Relaxed structures: LaSc2BO6

In LaSc2BO6, every Sc atom was replaced by Al or In. Each began in the structure of LaSc2BO6, and the atoms and the lattice relaxed within its symmetry.

LaAl2BO6 (R32), held on the lattice of LaSc2BO6, relaxed in PBE (VASP):
{"group": "R32", "cell": {"a": 5.284, "c": 15.21}, "sites": [["Al", "6c", 0, 0, 0.2308], ["B", "3a", 0, 0, 0], ["La", "3b", 0, 0, 0.5], ["O", "9d", 0, 0.2761, 0], ["O", "9e", 0, 0.5675, 0.5]]}
